Crystal record: RbLiMgTe2 (I-4m2)

The starting structure is a calculated one from the Alexandria database (agm002342650).

VASP relaxed the cell in r2SCAN, with PBE PAW potentials (Li_sv, Mg, Rb_sv, Te), a 520 eV cutoff, Gaussian smearing of 0.02 eV. A copy was also relaxed with PBEsol (VASP).

Computing times, on virtual CPUs of a shared AMD EPYC server
Method | k-points | One run
r2SCAN (VASP) | 6×6×6 | 82 s on 1 CPU
PBEsol (VASP) | 6×6×6 | 24 s on 1 CPU
SCAN (VASP) | 6×6×6 | 98 s on 1 CPU
revM11 (VASP) | 3×3×3 | 4.6 min on 1 CPU
HSE06 (VASP) | 3×3×3 | 76 s on 1 CPU
One run is the wall time to compute the 5-atom cell from scratch, at fixed geometry with those k-points, plus any analysis of its bands, orbitals and charges, which differs between methods.

Spin-orbit coupling is left out of the properties listed below, though the crystal holds Te. For the thermal conductivity, force constants were fitted to randomly displaced supercells, with k-meshes of their own, for the phonons' Boltzmann equation with three-phonon, four-phonon and isotope scattering. The crystal is perfect, ordered and at its 0 K volume, and conduction and scattering by electrons are left out. With r2SCAN or PBEsol, half of about 90 measured crystals came within a fifth and nine in ten within a factor of 2, not counting the softest and most anharmonic, for which no value is given. Heat that tunnels between modes is added, by Wigner's formula. Where no program gave Born charges under r2SCAN, PBEsol's were used, which in eleven tests changed a value by up to 4%. Where vibrations are sensitive to thermal motion, as here, PBEsol has typically come out a sixth too low. A random alloy can conduct several times less than an ordered one, and tens of times less if its masses differ widely. A learned potential lacks long-range dipole forces, and is typically 10 to 25% from DFT.

The crystal is tetragonal (I-4m2). Its primitive cell in extended XYZ format, in Å:
5
Lattice="0 -4.5904 0 -4.5904 0 0 2.2952 -2.2952 -7.6642" pbc="T T T"
Li 0 -2.295 -3.832
Mg -2.295 -4.59 -3.832
Rb 0 0 0
Te -2.295 -2.295 -2.212
Te 0 -4.59 -5.453

At 0 K, PBEsol finds no imaginary vibration at the zone centre.

Property | Method and value
Band gap (eV) | r2SCAN gives 2.91, PBEsol gives 2.24
Formation energy (eV/atom) | r2SCAN gives −1.248, PBEsol gives −1.029
Volume per atom (Å³) | r2SCAN gives 32.30, PBEsol gives 31.15
Mean lattice thermal conductivity at 300 K (W/(m K)) | r2SCAN gives 1.19, PBEsol gives 1.02

In r2SCAN the gap is indirect; the valence edge is mainly Te p; the conduction edge is mainly Te s and Mg s. revM11 typically makes a semiconductor's gap 4.3 eV too wide. The hybrid revM11 in the program VASP disagrees on the band gap, giving 7.33 eV.